Relaxed structures: Zr6O3N

The N and O atoms of Zr6O3N were arranged in different patterns on the sites that they share. All patterns used one cell of 20 atoms with 8 of these sites, and the atoms and the lattice relaxed.

Zr6O3N (R-3), relaxed in PBEsol (VASP):
{"group": "R-3", "cell": {"a": 5.574, "c": 31.351}, "sites": [["N", "6c", 0, 0, 0.3315], ["O", "6c", 0, 0, 0.081], ["O", "6c", 0, 0, 0.1686], ["O", "6c", 0, 0, 0.4193], ["Zr", "18f", 0, 0.67, 0.8752], ["Zr", "18f", 0.0032, 0.6624, 0.0409]]}

Zr6O3N (R32), R32 order with 50% unlike pairs, relaxed in PBEsol (VASP):
{"group": "R32", "cell": {"a": 5.569, "c": 31.402}, "sites": [["N", "6c", 0, 0, 0.206], ["O", "6c", 0, 0, 0.0437], ["O", "6c", 0, 0, 0.2941], ["O", "6c", 0, 0, 0.4567], ["Zr", "9d", 0, 0.3298, 0], ["Zr", "9e", 0, 0.3332, 0.5], ["Zr", "18f", 0.0001, 0.674, 0.2493]]}

Zr6O3N (R32), R32 order with 0% unlike pairs, relaxed in r2SCAN (VASP):
{"group": "R32", "cell": {"a": 5.633, "c": 31.479}, "sites": [["N", "6c", 0, 0, 0.4557], ["O", "6c", 0, 0, 0.0436], ["O", "6c", 0, 0, 0.2068], ["O", "6c", 0, 0, 0.2937], ["Zr", "9d", 0, 0.6692, 0], ["Zr", "9e", 0, 0.6767, 0.5], ["Zr", "18f", 0.0016, 0.338, 0.0835]]}

Zr6O3N (R32), R32 order with 0% unlike pairs, relaxed in PBEsol (VASP):
{"group": "R32", "cell": {"a": 5.574, "c": 31.348}, "sites": [["N", "6c", 0, 0, 0.4557], ["O", "6c", 0, 0, 0.0436], ["O", "6c", 0, 0, 0.2067], ["O", "6c", 0, 0, 0.2938], ["Zr", "9d", 0, 0.6701, 0], ["Zr", "9e", 0, 0.6773, 0.5], ["Zr", "18f", 0.0005, 0.3377, 0.0835]]}
